Relaxed structures: TiSeS

In TiSeS, one S atom in 8 was replaced by P or Cl. All runs used one cell of 24 atoms, in which the atoms and the lattice relaxed.

P substituting for S in TiSeS (P-3m1), 1 in 8, relaxed in PBE+D3(BJ) (VASP):
{"group": "P3m1", "cell": {"a": 6.817, "c": 11.277}, "sites": [["P", "1a", 0, 0, 0.3675], ["S", "1c", "2/3", "1/3", 0.6235], ["S", "3d", 0.0017, 0.5008, 0.374], ["S", "3d", 0.167, 0.334, 0.6236], ["Se", "1a", 0, 0, 0.8607], ["Se", "1c", "2/3", "1/3", 0.1416], ["Se", "3d", 0.0011, 0.5006, 0.8612], ["Se", "3d", 0.1652, 0.3304, 0.1433], ["Ti", "1b", "1/3", "2/3", 0.003], ["Ti", "1b", "1/3", "2/3", 0.4978], ["Ti", "3d", 0.3308, 0.1654, 0.4987], ["Ti", "3d", 0.3333, 0.1667, 0.0013]]}

Cl substituting for S in TiSeS (P-3m1), 1 in 8, relaxed in PBE+D3(BJ) (VASP):
{"group": "P3m1", "cell": {"a": 6.822, "c": 11.57}, "sites": [["Cl", "1a", 0, 0, 0.375], ["S", "1c", "2/3", "1/3", 0.6277], ["S", "3d", 0.1651, 0.3303, 0.6225], ["S", "3d", 0.5008, 0.0015, 0.3794], ["Se", "1a", 0, 0, 0.861], ["Se", "1c", "2/3", "1/3", 0.1359], ["Se", "3d", 0.1672, 0.3344, 0.1354], ["Se", "3d", 0.5001, 0.0001, 0.8609], ["Ti", "1b", "1/3", "2/3", 0.5031], ["Ti", "1b", "1/3", "2/3", 0.9977], ["Ti", "3d", 0.3333, 0.1666, 0.9983], ["Ti", "3d", 0.3451, 0.1725, 0.5034]]}
